Relaxed structures: CaNiGeH

The amount of Ga in CaNiGeH was varied, by putting it in place of one Ge atom in cells of 32 and 16 atoms. In each cell the atoms and the lattice relaxed.

CaNiGeH (P4/nmm), relaxed in PBEsol (VASP):
{"group": "P4/nmm", "origin": 2, "cell": {"a": 3.948, "c": 7.561}, "sites": [["Ca", "2c", 0.25, 0.25, 0.8483], ["Ge", "2c", 0.25, 0.25, 0.338], ["H", "2a", 0.25, 0.75, 0], ["Ni", "2b", 0.25, 0.75, 0.5]]}

CaNiGeH (P4/nmm), relaxed in vdW-DF-C09 (SIESTA):
{"group": "P4/nmm", "origin": 2, "cell": {"a": 3.95, "c": 7.534}, "sites": [["Ca", "2c", 0.25, 0.25, 0.849], ["Ge", "2c", 0.25, 0.25, 0.3314], ["H", "2a", 0.25, 0.75, 0], ["Ni", "2b", 0.25, 0.75, 0.5]]}

Ga substituting for Ge in CaNiGeH (P4/nmm), 12.5% Ga, relaxed in PBEsol (VASP):
{"group": "I4mm", "cell": {"a": 7.879, "c": 15.201}, "sites": [["Ca", "2a", 0, 0, 0.1746], ["Ca", "2a", 0, 0, 0.674], ["Ca", "4b", 0, 0.5, 0.1738], ["Ca", "8c", 0.2491, 0.2491, 0.8254], ["Ga", "2a", 0, 0, 0.4183], ["Ge", "2a", 0, 0, 0.9176], ["Ge", "4b", 0, 0.5, 0.4191], ["Ge", "8c", 0.2494, 0.2494, 0.0812], ["H", "8d", 0, 0.2495, 0.2507], ["H", "8d", 0, 0.25, 0.7495], ["Ni", "8d", 0, 0.249, 0.9996], ["Ni", "8d", 0, 0.2524, 0.501]]}

Ga substituting for Ge in CaNiGeH (P4/nmm), 12.5% Ga, relaxed in vdW-DF-C09 (SIESTA):
{"group": "I4mm", "cell": {"a": 7.88, "c": 15.169}, "sites": [["Ca", "2a", 0, 0, 0.1746], ["Ca", "2a", 0, 0, 0.6744], ["Ca", "4b", 0, 0.5, 0.1741], ["Ca", "8c", 0.2489, 0.2489, 0.825], ["Ga", "2a", 0, 0, 0.4149], ["Ge", "2a", 0, 0, 0.9142], ["Ge", "4b", 0, 0.5, 0.4162], ["Ge", "8c", 0.2494, 0.2494, 0.0845], ["H", "8d", 0, 0.2492, 0.2507], ["H", "8d", 0, 0.2502, 0.7494], ["Ni", "8d", 0, 0.2486, 0.9996], ["Ni", "8d", 0, 0.2521, 0.5011]]}

Ga substituting for Ge in CaNiGeH (P4/nmm), 25% Ga, relaxed in PBEsol (VASP):
{"group": "I4mm", "cell": {"a": 5.542, "c": 15.352}, "sites": [["Ca", "2a", 0, 0, 0.1733], ["Ca", "2a", 0, 0, 0.6745], ["Ca", "4b", 0, 0.5, 0.3244], ["Ga", "2a", 0, 0, 0.4168], ["Ge", "2a", 0, 0, 0.9191], ["Ge", "4b", 0, 0.5, 0.0823], ["H", "8c", 0.2492, 0.2492, 0.25], ["Ni", "8c", 0.2488, 0.2488, 0.0007]]}

Ga substituting for Ge in CaNiGeH (P4/nmm), 25% Ga, relaxed in r2SCAN (GPAW):
{"group": "I4mm", "cell": {"a": 5.566, "c": 15.846}, "sites": [["Ca", "2a", 0, 0, 0.1733], ["Ca", "2a", 0, 0, 0.6741], ["Ca", "4b", 0, 0.5, 0.3246], ["Ga", "2a", 0, 0, 0.4211], ["Ge", "2a", 0, 0, 0.922], ["Ge", "4b", 0, 0.5, 0.0787], ["H", "8c", 0.2493, 0.2493, 0.25], ["Ni", "8c", 0.2481, 0.2481, 0.0007]]}

Ga substituting for Ge in CaNiGeH (P4/nmm), 25% Ga, relaxed in vdW-DF-C09 (SIESTA):
{"group": "I4mm", "cell": {"a": 5.552, "c": 15.281}, "sites": [["Ca", "2a", 0, 0, 0.1738], ["Ca", "2a", 0, 0, 0.6749], ["Ca", "4b", 0, 0.5, 0.3244], ["Ga", "2a", 0, 0, 0.414], ["Ge", "2a", 0, 0, 0.9154], ["Ge", "4b", 0, 0.5, 0.085], ["H", "8c", 0.2491, 0.2491, 0.2502], ["Ni", "8c", 0.2484, 0.2484, 0.0006]]}
